Trigonal InBi2Se4 from first principles

The starting structure is a calculated one from the Alexandria database (agm002185884).

We optimised the atoms and lattice with plane-wave r2SCAN+rVV10 in our DFT code, keeping the symmetry. For comparison we relaxed it with rVV10 (our DFT code), LDA (VASP) and vdW-DF3-opt1 (Quantum ESPRESSO).

Computing times, on virtual CPUs of a shared AMD EPYC server
Method | k-points | One run
r2SCAN+rVV10 (our DFT code) | 9×9×9 | 1.9 min on 1 CPU
rVV10 (our DFT code) | 9×9×9 | 66 s on 1 CPU
LDA (VASP) | 9×9×9 | not given
vdW-DF3-opt1 (Quantum ESPRESSO) | 9×9×9 | not given
r2SCAN (our DFT code) | 9×9×9 | 79 s on 1 CPU
HSE06 (our DFT code) | 7×7×7 | 66 s on 8 CPUs
HISS (our DFT code) | 7×7×7 | 74 s on 8 CPUs
One run is the wall time to compute the 7-atom cell from scratch, at fixed geometry with those k-points, plus any analysis of its bands, orbitals and charges, which differs between methods.

vdW-DF3-opt1 is a nonlocal van der Waals functional of the third generation, whose exchange and kernel were fitted together to molecular dimers. The density of states is a broadened average over interpolated bands, and can be 20% or more from the value at the Fermi level itself.

The crystal is trigonal (R-3m). Its primitive cell in fractional coordinates:
a, b, c = 4.148, 4.148, 13.216 Å; α, β, γ = 99.03°, 99.03°, 60°
Se 0.1322 0.1322 0.3965
Se 0.8678 0.8678 0.6035
Se 0.2916 0.2916 0.8747
Se 0.7084 0.7084 0.1253
In 0 0 0
Bi 0.426 0.426 0.2779
Bi 0.574 0.574 0.7221

Property | Method and value
Formation energy (eV/atom) | r2SCAN+rVV10 gives −0.442, rVV10 gives −0.378, LDA gives −0.370, vdW-DF3-opt1 gives −0.380
Volume per atom (Å³) | r2SCAN+rVV10 gives 27.67, rVV10 gives 28.91, LDA gives 26.11, vdW-DF3-opt1 gives 27.23
Bulk modulus (GPa) | r2SCAN+rVV10 gives 37, rVV10 gives 41
Density of states at E_F (states/eV per atom) | r2SCAN+rVV10 gives 0.62, rVV10 gives 0.61, LDA gives 0.53, vdW-DF3-opt1 gives 0.58
Shear modulus (GPa) | r2SCAN+rVV10 gives 13, rVV10 gives 15
Highest phonon at Γ (cm⁻¹) | rVV10 gives 159

It has no band gap in r2SCAN+rVV10, and the states at the Fermi level are mainly Se p and In s. It has none in HSE06 or HISS either.

At 0 K, rVV10 finds no imaginary vibration at the zone centre.